Relaxed structures: Be2SnZn2Te5

In Be2SnZn2Te5, every Te atom was replaced by S or Se. Each began in the structure of Be2SnZn2Te5, and the atoms and the lattice relaxed within its symmetry.

Be2SnZn2Te5 (Imm2), relaxed in HSE06 (our DFT code):
{"group": "Imm2", "cell": {"a": 4.181, "b": 23.512, "c": 5.744}, "sites": [["Be", "4d", 0, 0.2115, 0.9872], ["Sn", "2a", 0, 0, 0.9669], ["Te", "2b", 0, 0.5, 0.8326], ["Te", "4d", 0, 0.1237, 0.7692], ["Te", "4d", 0, 0.2922, 0.7213], ["Zn", "4d", 0, 0.3834, 0.9976]]}

Be2SnZn2Te5 (Imm2), relaxed in optB88-vdW (VASP):
{"group": "Imm2", "cell": {"a": 4.208, "b": 23.65, "c": 5.755}, "sites": [["Be", "4d", 0, 0.2115, 0.9862], ["Sn", "2a", 0, 0, 0.9682], ["Te", "2b", 0, 0.5, 0.84], ["Te", "4d", 0, 0.1234, 0.7689], ["Te", "4d", 0, 0.2922, 0.7201], ["Zn", "4d", 0, 0.3837, 0.9958]]}

Be2SnZn2S5 (Imm2), relaxed in PBEsol (our DFT code):
{"group": "Imm2", "cell": {"a": 3.636, "b": 20.578, "c": 4.932}, "sites": [["Be", "4d", 0, 0.2122, 0.011], ["S", "2b", 0, 0.5, 0.1504], ["S", "4d", 0, 0.1266, 0.2288], ["S", "4d", 0, 0.2912, 0.2796], ["Sn", "2a", 0, 0, 0.0511], ["Zn", "4d", 0, 0.3833, 0.0048]]}

Be2SnZn2S5 (Imm2), relaxed in r2SCAN (our DFT code):
{"group": "Imm2", "cell": {"a": 3.668, "b": 20.73, "c": 5.021}, "sites": [["Be", "4d", 0, 0.2119, 0.9853], ["S", "2b", 0, 0.5, 0.8451], ["S", "4d", 0, 0.1269, 0.7686], ["S", "4d", 0, 0.291, 0.7188], ["Sn", "2a", 0, 0, 0.9635], ["Zn", "4d", 0, 0.3815, 0.9979]]}

Be2SnZn2S5 (Imm2), relaxed in optB88-vdW (VASP):
{"group": "Imm2", "cell": {"a": 3.687, "b": 20.882, "c": 5.014}, "sites": [["Be", "4d", 0, 0.2121, 0.0155], ["S", "2b", 0, 0.5, 0.1488], ["S", "4d", 0, 0.1268, 0.2281], ["S", "4d", 0, 0.2902, 0.2838], ["Sn", "2a", 0, 0, 0.0385], ["Zn", "4d", 0, 0.3812, 0.0039]]}

Be2SnZn2Se5 (Imm2), relaxed in PBEsol (our DFT code):
{"group": "Imm2", "cell": {"a": 3.838, "b": 21.647, "c": 5.212}, "sites": [["Be", "4d", 0, 0.2121, 0.987], ["Se", "2b", 0, 0.5, 0.8451], ["Se", "4d", 0, 0.1252, 0.7705], ["Se", "4d", 0, 0.2918, 0.7194], ["Sn", "2a", 0, 0, 0.9596], ["Zn", "4d", 0, 0.3835, 0.9956]]}

Be2SnZn2Se5 (Imm2), relaxed in r2SCAN (our DFT code):
{"group": "Imm2", "cell": {"a": 3.863, "b": 21.807, "c": 5.286}, "sites": [["Be", "4d", 0, 0.2117, 0.9846], ["Se", "2b", 0, 0.5, 0.8431], ["Se", "4d", 0, 0.1254, 0.7684], ["Se", "4d", 0, 0.2916, 0.7189], ["Sn", "2a", 0, 0, 0.9673], ["Zn", "4d", 0, 0.382, 0.9979]]}

Be2SnZn2Se5 (Imm2), relaxed in optB88-vdW (VASP):
{"group": "Imm2", "cell": {"a": 3.892, "b": 22.009, "c": 5.289}, "sites": [["Be", "4d", 0, 0.2119, 0.9838], ["Se", "2b", 0, 0.5, 0.8483], ["Se", "4d", 0, 0.1252, 0.772], ["Se", "4d", 0, 0.2909, 0.7164], ["Sn", "2a", 0, 0, 0.9658], ["Zn", "4d", 0, 0.382, 0.9958]]}
